Relaxed structures: CdHgTe2

In CdHgTe2, one Te atom in 16 was replaced by As, Se or Sb. All runs used one cell of 32 atoms, in which the atoms and the lattice relaxed.

CdHgTe2 (P-4m2), relaxed in rev-vdW-DF2 (CP2K):
{"group": "P-4m2", "cell": {"a": 4.7, "c": 6.643}, "sites": [["Cd", "1c", 0.5, 0.5, 0.5], ["Hg", "1a", 0, 0, 0], ["Te", "2g", 0, 0.5, 0.7474]]}

As substituting for Te in CdHgTe2 (P-4m2), 1 in 16, relaxed in r2SCAN (VASP):
{"group": "Fmm2", "cell": {"a": 18.43, "b": 18.508, "c": 13.061}, "sites": [["As", "4a", 0, 0, 0.4891], ["Cd", "8d", 0.1196, 0, 0.3812], ["Cd", "8d", 0.1259, 0, 0.8743], ["Cd", "16e", 0.123, 0.2494, 0.8757], ["Hg", "8c", 0, 0.1085, 0.6098], ["Hg", "8c", 0, 0.1257, 0.1264], ["Hg", "16e", 0.2482, 0.1252, 0.6271], ["Te", "4a", 0, 0, 0.0007], ["Te", "8b", 0.25, 0.25, 0.4994], ["Te", "8c", 0, 0.2476, 0.5044], ["Te", "8d", 0.249, 0, 0.5006], ["Te", "16e", 0.1216, 0.1249, 0.7494], ["Te", "16e", 0.1256, 0.1244, 0.2523]]}

As substituting for Te in CdHgTe2 (P-4m2), 1 in 16, relaxed in PBEsol (VASP):
{"group": "Fmm2", "cell": {"a": 18.271, "b": 18.32, "c": 12.933}, "sites": [["As", "4a", 0, 0, 0.4904], ["Cd", "8d", 0.1194, 0, 0.3815], ["Cd", "8d", 0.1256, 0, 0.8743], ["Cd", "16e", 0.1232, 0.2494, 0.8755], ["Hg", "8c", 0, 0.1102, 0.6108], ["Hg", "8c", 0, 0.1257, 0.1267], ["Hg", "16e", 0.2484, 0.125, 0.6268], ["Te", "4a", 0, 0, 0.0007], ["Te", "8b", 0.25, 0.25, 0.4994], ["Te", "8c", 0, 0.2477, 0.504], ["Te", "8d", 0.249, 0, 0.5001], ["Te", "16e", 0.1217, 0.1249, 0.7491], ["Te", "16e", 0.1256, 0.1243, 0.2523]]}

As substituting for Te in CdHgTe2 (P-4m2), 1 in 16, relaxed in rev-vdW-DF2 (CP2K):
{"group": "Fmm2", "cell": {"a": 18.672, "b": 18.72, "c": 13.216}, "sites": [["As", "4a", 0, 0, 0.4872], ["Cd", "8d", 0.1206, 0, 0.3816], ["Cd", "8d", 0.1263, 0, 0.8739], ["Cd", "16e", 0.1224, 0.2494, 0.8758], ["Hg", "8c", 0, 0.1087, 0.6096], ["Hg", "8c", 0, 0.1247, 0.127], ["Hg", "16e", 0.248, 0.1259, 0.627], ["Te", "4a", 0, 0, 0.9989], ["Te", "8b", 0.25, 0.25, 0.4976], ["Te", "8c", 0, 0.2476, 0.5048], ["Te", "8d", 0.2493, 0, 0.5007], ["Te", "16e", 0.1212, 0.1249, 0.7497], ["Te", "16e", 0.1258, 0.1244, 0.2533]]}

Se substituting for Te in CdHgTe2 (P-4m2), 1 in 16, relaxed in r2SCAN (VASP):
{"group": "Fmm2", "cell": {"a": 18.51, "b": 18.517, "c": 13.062}, "sites": [["Cd", "8c", 0, 0.1176, 0.6181], ["Cd", "8c", 0, 0.1257, 0.1248], ["Cd", "16e", 0.2495, 0.1254, 0.1263], ["Hg", "8d", 0.1214, 0, 0.3793], ["Hg", "8d", 0.1265, 0, 0.8756], ["Hg", "16e", 0.1239, 0.2488, 0.8743], ["Se", "4a", 0, 0, 0.499], ["Te", "4a", 0, 0, 0.0004], ["Te", "8b", 0.25, 0.25, 0.4999], ["Te", "8c", 0, 0.2479, 0.5019], ["Te", "8d", 0.2485, 0, 0.5018], ["Te", "16e", 0.1237, 0.124, 0.7475], ["Te", "16e", 0.1242, 0.1244, 0.2514]]}

Se substituting for Te in CdHgTe2 (P-4m2), 1 in 16, relaxed in PBEsol (VASP):
{"group": "Fmm2", "cell": {"a": 18.331, "b": 18.334, "c": 12.973}, "sites": [["Cd", "8c", 0, 0.118, 0.8683], ["Cd", "8c", 0, 0.1258, 0.3747], ["Cd", "16e", 0.2493, 0.1252, 0.3763], ["Hg", "8d", 0.1209, 0, 0.6299], ["Hg", "8d", 0.1263, 0, 0.1257], ["Hg", "16e", 0.1242, 0.2488, 0.1241], ["Se", "4a", 0, 0, 0.7491], ["Te", "4a", 0, 0, 0.2504], ["Te", "8b", 0.25, 0.25, 0.2499], ["Te", "8c", 0, 0.248, 0.7516], ["Te", "8d", 0.2485, 0, 0.7515], ["Te", "16e", 0.1238, 0.124, 0.9975], ["Te", "16e", 0.1241, 0.1243, 0.5014]]}

Se substituting for Te in CdHgTe2 (P-4m2), 1 in 16, relaxed in rev-vdW-DF2 (CP2K):
{"group": "Fmm2", "cell": {"a": 18.726, "b": 18.727, "c": 13.23}, "sites": [["Cd", "8c", 0, 0.1174, 0.6181], ["Cd", "8c", 0, 0.1256, 0.1247], ["Cd", "16e", 0.2493, 0.1255, 0.1264], ["Hg", "8d", 0.1206, 0, 0.3804], ["Hg", "8d", 0.1268, 0, 0.8757], ["Hg", "16e", 0.1238, 0.2488, 0.874], ["Se", "4a", 0, 0, 0.4998], ["Te", "4a", 0, 0, 0.0006], ["Te", "8b", 0.25, 0.25, 0.0003], ["Te", "8c", 0, 0.2478, 0.5027], ["Te", "8d", 0.2483, 0, 0.5026], ["Te", "16e", 0.1237, 0.1239, 0.7465], ["Te", "16e", 0.1241, 0.1242, 0.2508]]}

Sb substituting for Te in CdHgTe2 (P-4m2), 1 in 16, relaxed in r2SCAN (VASP):
{"group": "Fmm2", "cell": {"a": 18.523, "b": 18.574, "c": 13.118}, "sites": [["Cd", "8d", 0.1252, 0, 0.8746], ["Cd", "8d", 0.1265, 0, 0.3747], ["Cd", "16e", 0.1231, 0.25, 0.3766], ["Hg", "8c", 0, 0.1139, 0.6166], ["Hg", "8c", 0, 0.1247, 0.1266], ["Hg", "16e", 0.2475, 0.126, 0.6261], ["Sb", "4a", 0, 0, 0.4881], ["Te", "4a", 0, 0, 0.0004], ["Te", "8b", 0.25, 0.25, 0.4988], ["Te", "8c", 0, 0.2492, 0.5041], ["Te", "8d", 0.2493, 0, 0.0015], ["Te", "16e", 0.1231, 0.1255, 0.7514], ["Te", "16e", 0.1263, 0.1255, 0.2503]]}

Sb substituting for Te in CdHgTe2 (P-4m2), 1 in 16, relaxed in PBEsol (VASP):
{"group": "Fmm2", "cell": {"a": 18.375, "b": 18.384, "c": 13.002}, "sites": [["Cd", "8c", 0, 0.1249, 0.3756], ["Cd", "8c", 0, 0.1259, 0.8745], ["Cd", "16e", 0.2499, 0.1234, 0.8736], ["Hg", "8d", 0.1165, 0, 0.6321], ["Hg", "8d", 0.1245, 0, 0.123], ["Hg", "16e", 0.1256, 0.248, 0.6244], ["Sb", "4a", 0, 0, 0.7594], ["Te", "4a", 0, 0, 0.2498], ["Te", "8b", 0.25, 0.25, 0.2512], ["Te", "8c", 0, 0.2493, 0.2492], ["Te", "8d", 0.2495, 0, 0.7466], ["Te", "16e", 0.1253, 0.1261, 0.9996], ["Te", "16e", 0.1255, 0.1233, 0.4991]]}

Sb substituting for Te in CdHgTe2 (P-4m2), 1 in 16, relaxed in rev-vdW-DF2 (CP2K):
{"group": "Fmm2", "cell": {"a": 18.77, "b": 18.78, "c": 13.28}, "sites": [["Cd", "8c", 0, 0.1255, 0.3753], ["Cd", "8c", 0, 0.1279, 0.8751], ["Cd", "16e", 0.2498, 0.1224, 0.8733], ["Hg", "8d", 0.1142, 0, 0.6326], ["Hg", "8d", 0.1239, 0, 0.1227], ["Hg", "16e", 0.1267, 0.2473, 0.6242], ["Sb", "4a", 0, 0, 0.7641], ["Te", "4a", 0, 0, 0.2512], ["Te", "8b", 0.25, 0.25, 0.2532], ["Te", "8c", 0, 0.2489, 0.2484], ["Te", "8d", 0.2491, 0, 0.7459], ["Te", "16e", 0.1254, 0.1228, 0.4981], ["Te", "16e", 0.1256, 0.1264, 0.9991]]}
